LaAg3Al (I4mm)

The starting structure is a calculated one from the Alexandria database (agm003719570).

Method
Our DFT code relaxed the cell in r2SCAN, with our DFT code's soft PAW datasets, plane waves to 500 eV, Gaussian smearing of 0.1 eV. That geometry also served for the hybrid HSE06 (our DFT code). A copy was also relaxed with PBEsol (our DFT code) and the machine-learned potential PET-OMAD-S.

Computing times, on virtual CPUs of a shared AMD EPYC server
Method | k-points | One run
r2SCAN (our DFT code) | 9×9×9 | 67 s on 1 CPU
r2SCAN (VASP) | 9×9×9 | not given
PBEsol (our DFT code) | 9×9×9 | 36 s on 1 CPU
r2SCAN+SOC (our DFT code) | 9×9×9 | 88 s on 2 CPUs
OFR2 (VASP) | 9×9×9 | not given
HSE06 (our DFT code) | 9×9×9 | 77 s on 8 CPUs
HSEsol (our DFT code) | 9×9×9 | 64 s on 8 CPUs
PET-OMAD-S | n/a | under 1 s on 1 CPU
One run is the wall time to compute the 5-atom cell from scratch, at fixed geometry with those k-points, plus any analysis of its bands, orbitals and charges, which differs between methods.

HSE06 tends to make a metal's bands too wide and its moments too large, so a GGA is often nearer to measurement. The density of states is a broadened average over interpolated bands, and can be 20% or more from the value at the Fermi level itself.

Structure
The crystal is tetragonal (I4mm). Its primitive cell in extended XYZ format, in Å:
5
Lattice="-4.4143 0 0 0 4.4143 0 2.2071 -2.2071 -5.641" pbc="T T T"
Al 0 0 -4.288
Ag -2.207 2.207 -1.196
Ag -2.207 0 -2.924
Ag 0 2.207 -2.924
La 0 0 -0.009

Stability
At 0 K, PBEsol finds no imaginary vibration at the zone centre, though PET-OMAD-S finds almost no stiffness against one strain.

Properties
Property | Method and value
Formation energy (eV/atom) | r2SCAN gives −0.243, PBEsol gives −0.235, PET-OMAD-S gives −0.227
Volume per atom (Å³) | r2SCAN gives 21.98, PBEsol gives 21.14, PET-OMAD-S gives 21.11
Bulk modulus (GPa) | PBEsol gives 80
Density of states at E_F (states/eV per atom) | r2SCAN gives 0.74, HSE06 gives 0.63, PBEsol gives 0.69
Shear modulus (GPa) | PBEsol gives 13
Highest phonon at Γ (cm⁻¹) | PBEsol gives 302, PET-OMAD-S gives 297

It has no band gap in r2SCAN. It has none in HSE06 or HSEsol either.